Relaxed structures: Ta2PdSe6

Sheets with different numbers of layers were taken from layered Ta2PdSe6, stacked as in the bulk. Each sheet stands free in vacuum, and its atoms and in-plane lattice relaxed.

A sheet of Ta2PdSe6 (C2/m), 1 layer, relaxed in PBE+D3(BJ) (VASP):
9
Lattice="9.5819 -0.0102 0 -0.5862 3.3103 0 0 0 16.8706" pbc="T T F"
Se 1.466 0.26 6.465
Se 7.001 2.947 7.032
Se 4.521 0.801 7.067
Ta 2.449 2.141 7.984
Pd 0 0 8.435
Ta 6.546 1.159 8.886
Se 1.995 0.353 9.838
Se 4.474 2.499 9.804
Se 7.53 3.041 10.405

A sheet of Ta2PdSe6 (C2/m), 2 layers, relaxed in PBE+D3(BJ) (VASP):
18
Lattice="9.598 -0.0055 0 -0.5856 3.3067 0 0 0 22.9232" pbc="T T F"
Se 1.45 0.257 6.464
Se 4.511 0.799 7.049
Se 7.013 2.947 7.007
Ta 2.442 2.138 7.975
Pd 8.999 3.299 8.433
Ta 6.535 1.157 8.852
Se 1.99 0.352 9.828
Se 4.471 2.497 9.789
Se 7.503 3.034 10.372
Se 0.159 1.733 12.551
Se 6.257 1.108 13.096
Se 3.19 2.27 13.134
Ta 1.712 0.303 14.071
Pd 8.261 1.463 14.49
Ta 5.22 2.63 14.948
Se 3.736 0.662 15.874
Se 0.648 1.82 15.916
Se 6.797 1.204 16.46
